Computed properties of In4O4SSe (Pmmm)

This crystal was modelled from Bi4O4SSe (P2/m; itself made from Bi2O2S by substitution) by replacing Bi by In.

How was it computed?
PBEsol: plane-wave DFT (VASP), gave the structure
MACE-MPA-0: machine-learned potential, relaxed for itself

Computing times, on virtual CPUs of a shared server
Method | k-points | One run
PBEsol (VASP) | 8×8×3 | 3.9 min on 2 CPUs
r2SCAN+rVV10 (VASP) | 8×8×3 | 3.8 min on 8 CPUs
MACE-MPA-0 | n/a | under 1 s on 1 CPU
One run is the wall time to compute the 10-atom cell from scratch, at fixed geometry with those k-points, plus any analysis of its bands, orbitals and charges, which differs between methods.

An atom moved by 1.0 Å as the cell relaxed, so its bonds may not be those that it was built with. The cell's proportions changed by 88% as it relaxed. A machine-learned potential finds that this structure, once disturbed, distorts and gains at least 12 meV per atom. The formation energy's elemental references include the S8 molecule.

What does the calculation predict?
Property | Method and value
Formation energy (eV/atom) | PBEsol gives −1.217, MACE-MPA-0 gives −1.278
Volume per atom (Å³) | PBEsol gives 17.37, MACE-MPA-0 gives 17.89
Bulk modulus (GPa) | MACE-MPA-0 gives 88

It has no band gap in PBEsol, and the states at the Fermi level are mainly Se p.

What is known of its stability?
At 0 K, MACE-MPA-0 finds it unstable, with imaginary vibration at the zone centre (down to 58i cm⁻¹).

Where are the atoms?
The crystal is orthorhombic (Pmmm). Its primitive cell in JSON:
{"lattice_angstrom": [[3.9063, 0.0, 1.2446], [0.0, 3.6026, 0.0], [4.2425, 0.0, 13.6937]], "species": ["O", "O", "O", "O", "S", "Se", "In", "In", "In", "In"], "fractional": [[0.5433, 0.0, 0.7284], [0.4567, 0.0, 0.2716], [0.9348, 0.5, 0.7826], [0.0652, 0.5, 0.2174], [0.0, 0.0, 0.0], [0.5, 0.5, 0.5], [0.3197, 0.5, 0.8402], [0.6803, 0.5, 0.1598], [0.1585, 0.0, 0.6707], [0.8415, 0.0, 0.3293]]}